Relaxed structures: HfZrNbTe6

In a sheet of HfZrNbTe6, one Te atom in 18 (next to 1 Hf and 2 Zr) was replaced by Br or I. All runs used one cell of 27 atoms, in which the atoms and the in-plane lattice relaxed.

A sheet of HfZrNbTe6, relaxed in PBEsol (VASP):
27
Lattice="2.1431 -11.1583 0 8.5619 7.4294 0 0 0 16.706" pbc="T T F"
Te 2.837 -9.097 6.543
Te 5.767 -6.606 6.535
Te 2.123 -5.377 6.543
Te 5.053 -2.886 6.535
Te 1.409 -1.658 6.543
Te 4.339 0.833 6.535
Te 8.522 -4.148 6.594
Te 7.807 -0.429 6.594
Te 7.093 3.291 6.594
Nb 7.837 -6.208 8.375
Zr 4.316 -4.956 8.367
Hf 10.683 -3.733 8.378
Nb 7.123 -2.489 8.375
Zr 3.602 -1.236 8.367
Hf 9.969 -0.014 8.378
Nb 6.408 1.231 8.375
Zr 2.888 2.483 8.367
Hf 9.254 3.706 8.378
Te 3.56 -7.03 10.212
Te 6.479 -4.541 10.174
Te 2.846 -3.31 10.212
Te 9.239 -2.082 10.182
Te 5.764 -0.821 10.174
Te 2.131 0.409 10.212
Te 8.525 1.637 10.182
Te 5.05 2.898 10.174
Te 7.81 5.357 10.182

Br substituting for Te (next to 1 Hf and 2 Zr) in a sheet of HfZrNbTe6, 1 in 18, relaxed in PBEsol (VASP):
27
Lattice="2.1364 -11.1233 0 8.5546 7.4099 0 0 0 16.706" pbc="T T F"
Te 5.756 -6.565 6.517
Te 5.051 -2.893 6.517
Te 4.334 0.833 6.537
Te 2.842 -9.072 6.564
Te 2.126 -5.358 6.563
Te 8.462 -4.142 6.558
Te 1.415 -1.644 6.564
Te 7.794 -0.429 6.616
Te 7.081 3.286 6.616
Hf 10.568 -3.737 8.339
Nb 7.803 -6.171 8.398
Zr 4.32 -4.937 8.394
Nb 7.098 -2.501 8.398
Zr 3.67 -1.263 8.352
Hf 9.961 -0.017 8.393
Nb 6.398 1.229 8.395
Zr 2.941 2.533 8.352
Hf 9.246 3.706 8.393
Br 2.111 0.405 9.926
Te 3.573 -7.025 10.229
Te 6.47 -4.524 10.219
Te 2.853 -3.275 10.229
Te 9.232 -2.085 10.197
Te 5.76 -0.823 10.207
Te 8.517 1.636 10.201
Te 5.045 2.899 10.207
Te 7.802 5.357 10.197

I substituting for Te (next to 1 Hf and 2 Zr) in a sheet of HfZrNbTe6, 1 in 18, relaxed in PBEsol (VASP):
27
Lattice="2.1445 -11.1651 0 8.5851 7.4374 0 0 0 16.706" pbc="T T F"
Te 5.779 -6.588 6.499
Te 2.132 -5.379 6.548
Te 8.487 -4.158 6.546
Te 5.072 -2.905 6.499
Te 2.861 -9.117 6.588
Te 1.424 -1.637 6.588
Te 7.822 -0.431 6.606
Te 4.338 0.833 6.559
Te 7.105 3.298 6.606
Hf 10.576 -3.757 8.346
Nb 7.825 -6.193 8.379
Zr 4.335 -4.956 8.364
Nb 7.119 -2.514 8.379
Zr 3.704 -1.288 8.356
Hf 9.996 -0.015 8.377
Nb 6.432 1.235 8.379
Zr 2.964 2.568 8.356
Hf 9.279 3.717 8.377
Te 3.575 -7.024 10.21
Te 6.489 -4.542 10.191
Te 2.863 -3.316 10.21
Te 9.245 -2.079 10.183
Te 5.803 -0.827 10.194
I 2.128 0.409 10.177
Te 8.549 1.642 10.182
Te 5.084 2.917 10.194
Te 7.817 5.356 10.183
